Computed properties of InHgBi2P2 (Pm)

This crystal was modelled from HgBiAs (P3m1) by replacing 50% of the Hg by Cd in an ordered pattern, then replacing Cd by In, then replacing As by P.

How was it computed?
The geometry is from r2SCAN (500 eV cutoff) under symmetry constraints. Values from the hybrid HSE06 and PBEsol follow a separate relaxation.

Computing times, on virtual CPUs of a shared AMD EPYC server
Method | k-points | One run
r2SCAN | 7×10×6 | 2.1 min on 1 CPU
PBEsol | 7×10×6 | 71 s on 1 CPU
r2SCAN+SOC | 7×10×6 | 2.7 min on 2 CPUs
HSE12 | 6×8×5 | 97 s on 4 CPUs
HSE06 | 6×8×5 | 1.7 min on 4 CPUs
One run is the wall time to compute the 6-atom cell from scratch, at fixed geometry with those k-points, plus any analysis of its bands, orbitals and charges, which differs between methods.

The formation energy's elemental references include orthorhombic P. HSE06 tends to make a metal's bands too wide and its moments too large, so a GGA is often nearer to measurement. The density of states is a broadened average over interpolated bands, and can be 20% or more from the value at the Fermi level itself.

Where are the atoms?
data_InHgBi2P2
_symmetry_space_group_name_H-M 'Pm'
_symmetry_Int_Tables_number 6
_cell_length_a 5.58
_cell_length_b 3.99
_cell_length_c 6.944
_cell_angle_alpha 90
_cell_angle_beta 90.46
_cell_angle_gamma 90
loop_
_atom_site_label
_atom_site_fract_x
_atom_site_fract_y
_atom_site_fract_z
P1 0.6834 0.5 0.8392
P2 0.6898 0 0.3302
In1 0.9654 0 0.9975
Hg1 0.9936 0.5 0.5014
Bi1 0.3896 0 0.6665
Bi2 0.4054 0.5 0.1651

What does the calculation predict?
Property | r2SCAN | HSE06 | PBEsol
Formation energy (eV/atom) | 0.120 | 0.145 | 0.088
Volume per atom (Å³) | 25.77 | 25.68 | 24.64
Bulk modulus (GPa) | n/a | 38 | 51
Density of states at E_F (states/eV per atom) | 0.37 | 0.33 | 0.39
Shear modulus (GPa) | n/a | 15 | 15
Debye temperature from elasticity (K) | n/a | 148 | 151

It has no band gap in r2SCAN. It has none in HSE12 or HSE06 either.

What is known of its stability?
At 0 K, r2SCAN finds no imaginary vibration at the zone centre. In r2SCAN it is unstable against its elements.